Relaxed structures: V3O4

Biaxial strain was applied to V3O4 in the (001) plane. Positive strain is tensile. The atoms and the rest of the lattice relaxed, so that the only stress is the imposed one.

V3O4 (Fd-3m), spin-polarized, relaxed in PBEsol (GPAW) (doubtful: the cells may be in different spin or electronic states, so their differences needn't come from the stated change):
{"group": "Fd-3m", "origin": 2, "cell": {"a": 8.301}, "sites": [["O", "32e", 0.0048, 0.0048, 0.2452], ["V", "8b", 0.125, 0.125, 0.625], ["V", "16c", 0, 0, 0]]}

V3O4 (Fd-3m), spin-polarized, relaxed in MS2 (VASP) (doubtful):
{"group": "Fd-3m", "origin": 2, "cell": {"a": 8.488}, "sites": [["O", "32e", 0.0064, 0.0064, 0.2436], ["V", "8b", 0.125, 0.125, 0.625], ["V", "16c", 0, 0, 0]]}

V3O4 (Fd-3m), -2.4% biaxial strain in the (001) plane, spin-polarized, relaxed in PBEsol (GPAW) (doubtful: the cells may be in different spin or electronic states, so their differences needn't come from the stated change):
{"group": "I4_1/amd", "origin": 2, "cell": {"a": 5.729, "c": 8.83}, "sites": [["O", "16h", 0, 0.003, 0.2675], ["V", "4a", 0, 0.25, 0.875], ["V", "8d", 0, 0, 0.5]]}

V3O4 (Fd-3m), -2.4% biaxial strain in the (001) plane, spin-polarized, relaxed in MS2 (VASP) (doubtful: the cells may be in different spin or electronic states, so their differences needn't come from the stated change):
{"group": "I4_1/amd", "origin": 2, "cell": {"a": 5.858, "c": 8.861}, "sites": [["O", "16h", 0, 0.0055, 0.2637], ["V", "4a", 0, 0.25, 0.875], ["V", "8d", 0, 0, 0.5]]}

V3O4 (Fd-3m), -1.2% biaxial strain in the (001) plane, spin-polarized, relaxed in PBEsol (GPAW) (doubtful: the cells may be in different spin or electronic states, so their differences needn't come from the stated change):
{"group": "I4_1/amd", "origin": 2, "cell": {"a": 5.8, "c": 8.713}, "sites": [["O", "16h", 0, 0.0064, 0.2646], ["V", "4a", 0, 0.25, 0.875], ["V", "8d", 0, 0, 0.5]]}

V3O4 (Fd-3m), -1.2% biaxial strain in the (001) plane, spin-polarized, relaxed in MS2 (VASP) (doubtful: the cells may be in different spin or electronic states, so their differences needn't come from the stated change):
{"group": "I4_1/amd", "origin": 2, "cell": {"a": 5.93, "c": 8.725}, "sites": [["O", "16h", 0, 0.0089, 0.2607], ["V", "4a", 0, 0.25, 0.875], ["V", "8d", 0, 0, 0.5]]}

V3O4 (Fd-3m), +1.2% biaxial strain in the (001) plane, spin-polarized, relaxed in PBEsol (GPAW) (doubtful: the cells may be in different spin or electronic states, so their differences needn't come from the stated change):
{"group": "I4_1/amd", "origin": 2, "cell": {"a": 5.94, "c": 8.403}, "sites": [["O", "16h", 0, 0.0143, 0.2572], ["V", "4a", 0, 0.25, 0.875], ["V", "8d", 0, 0, 0.5]]}

V3O4 (Fd-3m), +2.4% biaxial strain in the (001) plane, spin-polarized, relaxed in PBEsol (GPAW) (doubtful: the cells may be in different spin or electronic states, so their differences needn't come from the stated change):
{"group": "I4_1/amd", "origin": 2, "cell": {"a": 6.011, "c": 8.194}, "sites": [["O", "16h", 0, 0.0195, 0.752], ["V", "4b", 0, 0.25, 0.375], ["V", "8c", 0, 0, 0]]}

V3O4 (Fd-3m), +2.4% biaxial strain in the (001) plane, spin-polarized, relaxed in MS2 (VASP) (doubtful: the cells may be in different spin or electronic states, so their differences needn't come from the stated change):
{"group": "I4_1/amd", "origin": 2, "cell": {"a": 6.146, "c": 8.128}, "sites": [["O", "16h", 0, 0.0212, 0.7479], ["V", "4b", 0, 0.25, 0.375], ["V", "8c", 0, 0, 0]]}

V3O4 (Fd-3m), +2.4% biaxial strain in the (001) plane, other dimensions held, spin-polarized, relaxed in PBEsol (GPAW) (doubtful: the cells may be in different spin or electronic states, so their differences needn't come from the stated change):
{"group": "I4_1/amd", "origin": 2, "cell": {"a": 6.011, "c": 8.301}, "sites": [["O", "16h", 0, 0.0178, 0.7541], ["V", "4b", 0, 0.25, 0.375], ["V", "8c", 0, 0, 0]]}

V3O4 (Fd-3m), +2.4% biaxial strain in the (001) plane, other dimensions held, spin-polarized, relaxed in MS2 (VASP) (doubtful: the cells may be in different spin or electronic states, so their differences needn't come from the stated change):
{"group": "I4_1/amd", "origin": 2, "cell": {"a": 6.146, "c": 8.488}, "sites": [["O", "16h", 0, 0.0155, 0.7546], ["V", "4b", 0, 0.25, 0.375], ["V", "8c", 0, 0, 0]]}
